Relaxed structures: InAs

In InAs, every In atom was replaced by Ga or Sn. Each began in the structure of InAs, and the atoms and the lattice relaxed within its symmetry.

InAs (P63mc), relaxed in LAK (VASP):
{"group": "P6_3mc", "cell": {"a": 4.388, "c": 7.206}, "sites": [["As", "2b", "1/3", "2/3", 0.3748], ["In", "2b", "1/3", "2/3", 0.0006]]}

GaAs (P63mc), relaxed in rMS-RPBEl (VASP):
{"group": "P6_3mc", "cell": {"a": 4.04, "c": 6.632}, "sites": [["As", "2b", "1/3", "2/3", 0.3757], ["Ga", "2b", "1/3", "2/3", 0.9997]]}

GaAs (P63mc), relaxed in LAK (VASP):
{"group": "P6_3mc", "cell": {"a": 4.061, "c": 6.683}, "sites": [["As", "2b", "1/3", "2/3", 0.3754], ["Ga", "2b", "1/3", "2/3", 0]]}

SnAs (P63/mmc), unstable to distortion according to a learned potential, relaxed in r2SCAN (VASP) (doubtful: two programs disagree under PBEsol):
{"group": "P6_3/mmc", "cell": {"a": 4.817, "c": 5.703}, "sites": [["As", "2c", "1/3", "2/3", 0.25], ["Sn", "2d", "1/3", "2/3", 0.75]]}

SnAs (P63/mmc), unstable to distortion according to a learned potential, relaxed in PBEsol (VASP) (doubtful: two programs disagree under PBEsol):
{"group": "P6_3/mmc", "cell": {"a": 4.796, "c": 5.676}, "sites": [["As", "2c", "1/3", "2/3", 0.25], ["Sn", "2d", "1/3", "2/3", 0.75]]}

SnAs (P63/mmc), unstable to distortion according to a learned potential, relaxed in LDA (GPAW):
{"group": "P6_3/mmc", "cell": {"a": 4.743, "c": 5.62}, "sites": [["As", "2c", "1/3", "2/3", 0.25], ["Sn", "2d", "1/3", "2/3", 0.75]]}

SnAs (P63/mmc), unstable to distortion according to a learned potential, relaxed in rMS-RPBEl (VASP):
{"group": "P6_3/mmc", "cell": {"a": 4.841, "c": 5.719}, "sites": [["As", "2c", "1/3", "2/3", 0.25], ["Sn", "2d", "1/3", "2/3", 0.75]]}

SnAs (P63/mmc), unstable to distortion according to a learned potential, relaxed in LAK (VASP):
{"group": "P6_3/mmc", "cell": {"a": 4.895, "c": 5.801}, "sites": [["As", "2c", "1/3", "2/3", 0.25], ["Sn", "2d", "1/3", "2/3", 0.75]]}

GaAs (P63mc), held on the lattice of InAs, relaxed in r2SCAN (VASP):
{"group": "P6_3mc", "cell": {"a": 4.312, "c": 7.084}, "sites": [["As", "2b", "1/3", "2/3", 0.3754], ["Ga", "2b", "1/3", "2/3", 0]]}

GaAs (P63mc), held on the lattice of InAs, relaxed in rMS-RPBEl (VASP):
{"group": "P6_3mc", "cell": {"a": 4.348, "c": 7.139}, "sites": [["As", "2b", "1/3", "2/3", 0.3748], ["Ga", "2b", "1/3", "2/3", 0.0006]]}

GaAs (P63mc), held on the lattice of InAs, relaxed in LAK (VASP):
{"group": "P6_3mc", "cell": {"a": 4.388, "c": 7.203}, "sites": [["As", "2b", "1/3", "2/3", 0.375], ["Ga", "2b", "1/3", "2/3", 0.0004]]}
